Relaxed structures: VFe2Sn3

In VFe2Sn3, a fraction x of the Sn atoms was replaced by Pb. Every composition used one cell of 6 atoms with 3 of these sites, and the atoms and the lattice relaxed.

VFe2Sn2Pb (Cmmm), spin-polarized, relaxed in PBEsol (VASP):
{"group": "Cmmm", "cell": {"a": 5.329, "b": 9.503, "c": 4.371}, "sites": [["Fe", "4e", 0.25, 0.25, 0], ["Pb", "2b", 0, 0.5, 0], ["Sn", "4j", 0, 0.1677, 0.5], ["V", "2a", 0, 0, 0]]}

VFe2SnPb2 (Amm2), spin-polarized, relaxed in PBEsol (VASP):
{"group": "Amm2", "cell": {"a": 4.454, "b": 5.367, "c": 9.555}, "sites": [["Fe", "4d", 0, 0.2374, 0.7536], ["Pb", "2a", 0, 0, 0.4992], ["Pb", "2b", 0.5, 0, 0.1657], ["Sn", "2b", 0.5, 0, 0.8333], ["V", "2a", 0, 0, 0.9945]]}

VFe2Pb3 (Cmmm), spin-polarized, relaxed in PBEsol (VASP):
{"group": "Cmmm", "cell": {"a": 5.38, "b": 9.612, "c": 4.544}, "sites": [["Fe", "4e", 0.25, 0.25, 0], ["Pb", "2b", 0, 0.5, 0], ["Pb", "4j", 0, 0.1647, 0.5], ["V", "2a", 0, 0, 0]]}
